Relaxed structures: ScGaAl2O6

In ScGaAl2O6, one Ga atom in 4 was replaced by Ge or In. All runs used one cell of 40 atoms, in which the atoms and the lattice relaxed.

Ge substituting for Ga in ScGaAl2O6 (R3), 1 in 4, spin-polarized, relaxed in PBEsol (VASP):
{"group": "R3", "cell": {"a": 10.005, "c": 13.222}, "sites": [["Al", "3a", 0, 0, 0.3524], ["Al", "3a", 0, 0, 0.8511], ["Al", "9b", 0.0024, 0.5009, 0.3515], ["Al", "9b", 0.1677, 0.8313, 0.1828], ["Ga", "9b", 0.1665, 0.8331, 0.4751], ["Ge", "3a", 0, 0, 0.1408], ["O", "9b", 0.0081, 0.3224, 0.088], ["O", "9b", 0.0083, 0.8096, 0.088], ["O", "9b", 0.009, 0.1964, 0.5864], ["O", "9b", 0.0101, 0.6992, 0.5857], ["O", "9b", 0.0104, 0.8531, 0.7552], ["O", "9b", 0.0218, 0.1576, 0.2516], ["O", "9b", 0.1714, 0.1539, 0.4209], ["O", "9b", 0.1758, 0.0298, 0.9209], ["Sc", "3a", 0, 0, 0.635], ["Sc", "9b", 0.1649, 0.8315, 0.9675]]}

In substituting for Ga in ScGaAl2O6 (R3), 1 in 4, relaxed in PBEsol (VASP):
{"group": "R3", "cell": {"a": 10.028, "c": 13.248}, "sites": [["Al", "3a", 0, 0, 0.3518], ["Al", "3a", 0, 0, 0.8507], ["Al", "9b", 0.0039, 0.5023, 0.3506], ["Al", "9b", 0.1682, 0.8305, 0.1837], ["Ga", "9b", 0.0003, 0.5002, 0.1415], ["In", "3a", 0, 0, 0.1313], ["O", "9b", 0.0067, 0.3207, 0.0889], ["O", "9b", 0.0086, 0.8066, 0.0863], ["O", "9b", 0.009, 0.8527, 0.7548], ["O", "9b", 0.0101, 0.1964, 0.5865], ["O", "9b", 0.011, 0.6992, 0.5851], ["O", "9b", 0.0258, 0.1629, 0.2555], ["O", "9b", 0.1713, 0.1531, 0.4219], ["O", "9b", 0.1746, 0.0284, 0.9218], ["Sc", "3a", 0, 0, 0.6347], ["Sc", "9b", 0.1671, 0.8308, 0.9673]]}
